Relaxed structures: Fe2Rh5Cu

In Fe2Rh5Cu, every Fe atom was replaced by Mn or Os. Each began in the structure of Fe2Rh5Cu, and the atoms and the lattice relaxed within its symmetry.

Fe2Rh5Cu (I4/mmm), spin-polarized, relaxed in PBEsol (Quantum ESPRESSO):
{"group": "I4/mmm", "cell": {"a": 5.311, "c": 7.313}, "sites": [["Cu", "2a", 0, 0, 0], ["Fe", "4c", 0, 0.5, 0], ["Rh", "2b", 0, 0, 0.5], ["Rh", "8f", 0.25, 0.25, 0.25]]}

Os2Rh5Cu (I4/mmm), held on the lattice of Fe2Rh5Cu, relaxed in PBEsol (Quantum ESPRESSO):
{"group": "I4/mmm", "cell": {"a": 5.311, "c": 7.312}, "sites": [["Cu", "2a", 0, 0, 0], ["Os", "4c", 0, 0.5, 0], ["Rh", "2b", 0, 0, 0.5], ["Rh", "8f", 0.25, 0.25, 0.25]]}
